Computed properties of TaWTi2C4 (P3m1)

TaWTi2C4 was built from TaWMo2C4 (P3m1; itself made from MoC by substitution) by replacing Mo by Ti.

The geometry is from r2SCAN (500 eV cutoff) under symmetry constraints. Single-point runs followed with the hybrid HSE06. Values from PBEsol and the machine-learned potential PET-OMat-S follow a separate relaxation.

Computing times, on virtual CPUs of a shared AMD EPYC server
Method | k-points | One run
r2SCAN | 15×15×4 | 64 s on 1 CPU
PBEsol | 15×15×4 | 46 s on 1 CPU
r2SCAN+SOC | 15×15×4 | 99 s on 2 CPUs
HSE06 | 12×12×3 | 52 s on 4 CPUs
PET-OMat-S | n/a | under 1 s on 1 CPU
One run is the wall time to compute the 8-atom cell from scratch, at fixed geometry with those k-points, plus any analysis of its bands, orbitals and charges, which differs between methods.

The formation energy's elemental references include diamond-cubic C. HSE06 tends to make a metal's bands too wide and its moments too large, so a GGA is often nearer to measurement. The density of states is a broadened average over interpolated bands, and can be 20% or more from the value at the Fermi level itself.

{"space_group": "P3m1 (No. 156)", "abc_angstrom": [2.999, 2.999, 11.123], "angles": [90, 90, 120], "sites": [["C", "1b", 0.3333, 0.6667, 0.1271], ["C", "1b", 0.3333, 0.6667, 0.3691], ["C", "1b", 0.3333, 0.6667, 0.6283], ["C", "1b", 0.3333, 0.6667, 0.8771], ["Ti", "1a", 0, 0, 0.9958], ["Ti", "1a", 0, 0, 0.7535], ["Ta", "1a", 0, 0, 0.5034], ["W", "1a", 0, 0, 0.2457]]}

Property | Method and value
Formation energy (eV/atom) | r2SCAN gives −0.288, PBEsol gives −0.232, PET-OMat-S gives −0.216
Volume per atom (Å³) | r2SCAN gives 10.83, PBEsol gives 10.64, PET-OMat-S gives 10.89
Density of states at E_F (states/eV per atom) | r2SCAN gives 0.49, HSE06 gives 0.27, PBEsol gives 0.59
Highest phonon at Γ (cm⁻¹) | PBEsol gives 718, PET-OMat-S gives 713

It has no band gap in r2SCAN. It has none in HSE06 either.

At 0 K, PBEsol finds it unstable against strain.